Relaxed structures: ScAgIn2

The Sc and Ag atoms of ScAgIn2 were arranged in different patterns on the sites that they share. All patterns used one cell of 16 atoms with 8 of these sites, and the atoms and the lattice relaxed.

ScAgIn2 (P4/mmm), P4/mmm order with 67% unlike pairs, relaxed in r2SCAN (VASP):
{"group": "P4/mmm", "cell": {"a": 4.42, "c": 4.311}, "sites": [["Ag", "1c", 0.5, 0.5, 0], ["In", "2e", 0, 0.5, 0.5], ["Sc", "1a", 0, 0, 0]]}

ScAgIn2 (P4/mmm), P4/mmm order with 67% unlike pairs, relaxed in PBEsol (VASP):
{"group": "P4/mmm", "cell": {"a": 4.374, "c": 4.261}, "sites": [["Ag", "1c", 0.5, 0.5, 0], ["In", "2e", 0, 0.5, 0.5], ["Sc", "1a", 0, 0, 0]]}

ScAgIn2 (Pm-3m), relaxed in PBEsol (VASP):
{"group": "Pm-3m", "cell": {"a": 6.905}, "sites": [["Ag", "1b", 0.5, 0.5, 0.5], ["Ag", "3c", 0, 0.5, 0.5], ["In", "8g", 0.2598, 0.2598, 0.2598], ["Sc", "1a", 0, 0, 0], ["Sc", "3d", 0, 0, 0.5]]}

ScAgIn2 (P4/mmm), P4/mmm order with 33% unlike pairs, relaxed in r2SCAN (VASP):
{"group": "P4/mmm", "cell": {"a": 3.249, "c": 7.973}, "sites": [["Ag", "1b", 0, 0, 0.5], ["In", "2h", 0.5, 0.5, 0.2627], ["Sc", "1a", 0, 0, 0]]}

ScAgIn2 (P4/mmm), P4/mmm order with 33% unlike pairs, relaxed in PBEsol (VASP):
{"group": "P4/mmm", "cell": {"a": 3.215, "c": 7.885}, "sites": [["Ag", "1b", 0, 0, 0.5], ["In", "2h", 0.5, 0.5, 0.2636], ["Sc", "1a", 0, 0, 0]]}
